Tetragonal Nb2ZrTiO8 from first principles

Nb2ZrTiO8 was derived from HfZrO4 (P-4m2; itself made from ZrO2 by substitution) by replacing 50% of the Zr by Ti in an ordered pattern, then replacing Hf by Nb.

PBE: plane-wave DFT (VASP), gave the structure
MACE-MPA-0: machine-learned potential, relaxed for itself

Computing times, on virtual CPUs of a shared server
Method | k-points | One run
PBE (VASP) | 7×7×7 | 2.6 min on 4 CPUs
MACE-MPA-0 | n/a | under 1 s on 1 CPU
One run is the wall time to compute the 12-atom cell from scratch, at fixed geometry with those k-points, plus any analysis of its bands, orbitals and charges, which differs between methods.

A machine-learned potential finds that this structure, once disturbed, distorts and gains at least 47 meV per atom.

The crystal is tetragonal (I-42m). Its primitive cell in POSCAR format:
Nb2ZrTiO8
1.0
-5.0066 0 0
0 -5.0066 0
2.5033 2.5033 5.215
O Ti Zr Nb
8 1 1 2
Direct
0.3827 0.8827 0.3135
0.9308 0.4308 0.3135
0.6994 0.1994 0.8231
0.1236 0.6236 0.8231
0.1173 0.0692 0.6865
0.5692 0.6173 0.6865
0.8006 0.8764 0.1769
0.3764 0.3006 0.1769
0.25 0.75 0.5
0.75 0.25 0.5
0 0 0
0.5 0.5 0

Property | PBE | MACE-MPA-0
Formation energy (eV/atom) | −2.794 | −2.893
Volume per atom (Å³) | 10.89 | 11.14

It has no band gap in PBE, and the states at the Fermi level are mainly Nb d.

At 0 K, MACE-MPA-0 finds it unstable against strain.